Relaxed structures: Hf2SnSiO8

In Hf2SnSiO8, a fraction x of the Sn atoms was replaced by Ti. Every composition used one cell of 24 atoms with 2 of these sites, and the atoms and the lattice relaxed.

Hf2TiSiO8 (I-4m2), relaxed in LDA (VASP):
{"group": "I-4m2", "cell": {"a": 6.605, "c": 6.107}, "sites": [["Hf", "2a", 0, 0, 0], ["Hf", "2d", 0, 0.5, 0.75], ["O", "8i", 0, 0.193, 0.7023], ["O", "8i", 0, 0.3157, 0.0715], ["Si", "2c", 0, 0.5, 0.25], ["Ti", "2b", 0, 0, 0.5]]}
